Trigonal RbK2Cu3AsP from first principles

This crystal was derived from RbK2Cu3As2 (R-3m) by replacing 50% of the As by P in an ordered pattern.

Method
Structure relaxed by r2SCAN in our DFT code. Also run on that structure: the hybrid HSE06 (VASP). Relaxed separately: PBEsol (VASP) and the machine-learned potential MACE-MPA-0.

Computing times, on virtual CPUs of a shared AMD EPYC server
Method | k-points | One run
r2SCAN (our DFT code) | 5×5×5 | 55 s on 1 CPU
PBEsol (VASP) | 5×5×5 | not given
r2SCAN+D4 (our DFT code) | 5×5×5 | 36 s on 1 CPU
OFR2 (VASP) | 5×5×5 | not given
DD-RSH-CAM (VASP) | 3×3×3 | not given
HSE06 (VASP) | 3×3×3 | not given
MACE-MPA-0 | n/a | under 1 s on 1 CPU
One run is the wall time to compute the 8-atom cell from scratch, at fixed geometry with those k-points, plus any analysis of its bands, orbitals and charges, which differs between methods. One run of DD-RSH-CAM (VASP) leaves out the run for its permittivity.

The formation energy's elemental references include orthorhombic P.

Properties
Property | Method and value
Band gap (eV) | r2SCAN gives 1.47, HSE06 gives 2.08, PBEsol gives 1.20
Formation energy (eV/atom) | r2SCAN gives −0.411, PBEsol gives −0.293, MACE-MPA-0 gives −0.311
Volume per atom (Å³) | r2SCAN gives 24.39, PBEsol gives 23.69, MACE-MPA-0 gives 25.41
Mean static permittivity | r2SCAN gives 10.4
Bulk modulus (GPa) | PBEsol gives 29, MACE-MPA-0 gives 21
Harmonic-mean hole mass (m_e) | r2SCAN gives 0.86, PBEsol gives 0.77
Long-wavelength refractive index | r2SCAN gives 2.60
Shear modulus (GPa) | PBEsol gives 15, MACE-MPA-0 gives 10

The hybrid DD-RSH-CAM in the program VASP disagrees on the band gap, giving 2.63 eV.

Stability
At 0 K, r2SCAN finds no imaginary vibration at the zone centre.

Structure
The crystal is trigonal (R3m). Its primitive cell in extended XYZ format, in Å:
8
Lattice="-5.7564 0 0 2.8782 -4.9852 0 2.8782 1.6617 6.7985" pbc="T T T"
K -2.878 -1.662 1.539
K 2.878 -1.662 5.216
Cu 0 -1.618 3.427
Cu 1.402 0.809 3.427
Cu -1.402 0.809 3.427
P 0 0 4.961
As 0 -3.323 1.823
Rb 0 -3.323 6.772